Relaxed structures: La2RuNi3Si4

One point defect at a time was put into La2RuNi3Si4: Si vacancy (site 1 of 3); Si-on-Ni antisite (4-fold site); La vacancy. The perfect cell has 30 atoms. Its lattice was held, and the atoms relaxed.

A neutral Si vacancy (site 1 of 3) in La2RuNi3Si4 (P-4m2), 30-atom cell, relaxed in r2SCAN:
{"group": "C222", "cell": {"a": 5.748, "b": 17.243, "c": 9.917}, "sites": [["La", "4k", 0.25, 0.25, 0.746], ["La", "8l", 0.2455, 0.4184, 0.2678], ["Ni", "2a", 0, 0, 0], ["Ni", "4g", 0, 0.3346, 0], ["Ni", "4k", 0.25, 0.25, 0.3734], ["Ni", "8l", 0.2435, 0.0871, 0.6182], ["Ru", "2b", 0, 0.5, 0], ["Ru", "4g", 0, 0.165, 0], ["Si", "2d", 0, 0, 0.5], ["Si", "4h", 0, 0.1732, 0.5], ["Si", "4h", 0, 0.3307, 0.5], ["Si", "4k", 0.25, 0.25, 0.124], ["Si", "8l", 0.2496, 0.0821, 0.8722]]}

A neutral Si vacancy (site 1 of 3) in La2RuNi3Si4 (P-4m2), 30-atom cell, relaxed in PBEsol:
{"group": "C222", "cell": {"a": 5.715, "b": 17.146, "c": 9.783}, "sites": [["La", "4k", 0.25, 0.25, 0.7458], ["La", "8l", 0.2459, 0.4184, 0.2661], ["Ni", "2a", 0, 0, 0], ["Ni", "4g", 0, 0.3346, 0], ["Ni", "4k", 0.25, 0.25, 0.3735], ["Ni", "8l", 0.2465, 0.0858, 0.6195], ["Ru", "2b", 0, 0.5, 0], ["Ru", "4g", 0, 0.1651, 0], ["Si", "2d", 0, 0, 0.5], ["Si", "4h", 0, 0.1716, 0.5], ["Si", "4h", 0, 0.3315, 0.5], ["Si", "4k", 0.25, 0.25, 0.1263], ["Si", "8l", 0.2495, 0.0822, 0.8698]]}

A neutral Si-on-Ni antisite (4-fold site) in La2RuNi3Si4 (P-4m2), 30-atom cell, relaxed in r2SCAN:
{"group": "C222", "cell": {"a": 5.748, "b": 17.243, "c": 9.917}, "sites": [["La", "4k", 0.25, 0.25, 0.7407], ["La", "8l", 0.2479, 0.084, 0.2603], ["Ni", "4g", 0, 0.3339, 0], ["Ni", "4k", 0.25, 0.25, 0.3816], ["Ni", "8l", 0.2499, 0.4167, 0.6189], ["Ru", "2b", 0, 0.5, 0], ["Ru", "4g", 0, 0.164, 0], ["Si", "2a", 0, 0, 0], ["Si", "2c", 0, 0.5, 0.5], ["Si", "2d", 0, 0, 0.5], ["Si", "4h", 0, 0.1668, 0.5], ["Si", "4h", 0, 0.3332, 0.5], ["Si", "4k", 0.25, 0.25, 0.125], ["Si", "8l", 0.2383, 0.4145, 0.8644]]}

A neutral Si-on-Ni antisite (4-fold site) in La2RuNi3Si4 (P-4m2), 30-atom cell, relaxed in PBEsol:
{"group": "C222", "cell": {"a": 5.715, "b": 17.146, "c": 9.783}, "sites": [["La", "4k", 0.25, 0.25, 0.7419], ["La", "8l", 0.247, 0.0838, 0.2593], ["Ni", "4g", 0, 0.3338, 0], ["Ni", "4k", 0.25, 0.25, 0.3794], ["Ni", "8l", 0.2497, 0.4166, 0.6192], ["Ru", "2b", 0, 0.5, 0], ["Ru", "4g", 0, 0.1639, 0], ["Si", "2a", 0, 0, 0], ["Si", "2c", 0, 0.5, 0.5], ["Si", "2d", 0, 0, 0.5], ["Si", "4h", 0, 0.1671, 0.5], ["Si", "4h", 0, 0.3329, 0.5], ["Si", "4k", 0.25, 0.25, 0.1276], ["Si", "8l", 0.2369, 0.4143, 0.8622]]}

A neutral La vacancy in La2RuNi3Si4 (P-4m2), 30-atom cell, relaxed in r2SCAN:
29
Lattice="4.0643 4.0643 0 -4.0643 8.1286 0 0 0 9.9169" pbc="T T T"
Ni -0.005 0.015 0.017
Ni 0.005 4.05 0.017
Ru -2.032 6.096 0.014
Ni 0 8.129 0.024
Ru 1.985 2.04 0.055
Ru 2.079 6.089 0.055
Si -2.013 4.061 1.277
Si 2.032 4.064 1.286
Si -2.051 8.132 1.277
La 0.03 6.074 2.584
La -0.03 10.183 2.584
Ni -2.014 4.045 3.738
Ni -2.05 8.148 3.738
Ni 2.032 4.064 3.766
Si 0.012 0.137 4.9
Si 1.901 2.022 4.914
Si -0.012 3.927 4.9
Si -2.032 6.096 4.921
Si 2.163 6.107 4.914
Si 0 8.129 4.924
Ni 0.026 6.064 6.064
Ni -0.026 10.193 6.064
Ni 0 2.032 6.277
La 2.032 4.064 7.319
La -2.015 8.113 7.338
La 2.015 8.145 7.338
Si 0 2.032 8.672
Si 0.035 6.094 8.728
Si -0.035 10.163 8.728

A neutral La vacancy in La2RuNi3Si4 (P-4m2), 30-atom cell, relaxed in PBEsol:
29
Lattice="4.0414 4.0414 0 -4.0414 8.0828 0 0 0 9.783" pbc="T T T"
Ni -0.006 0.013 0.01
Ru 1.976 2.03 0.049
Ni 0.006 4.029 0.01
Ru -2.021 6.062 0.005
Ru 2.065 6.053 0.049
Ni 0 8.083 0.018
Si -2 4.037 1.275
Si 2.021 4.041 1.291
Si -2.042 8.088 1.275
La 0.019 6.054 2.533
La -0.019 10.112 2.533
Ni -2.006 4.025 3.683
Ni 2.021 4.041 3.691
Ni -2.035 8.099 3.683
Si 0.004 0.105 4.836
Si -0.004 3.937 4.836
Si 1.922 2.018 4.852
Si -2.021 6.062 4.865
Si 2.119 6.065 4.852
Si 0 8.083 4.869
Ni 0.02 6.036 6.032
Ni -0.02 10.13 6.032
Ni 0 2.021 6.176
La 2.021 4.041 7.234
La -2.011 8.073 7.252
La 2.011 8.093 7.252
Si 0 2.021 8.535
Si 0.035 6.063 8.569
Si -0.035 10.103 8.569
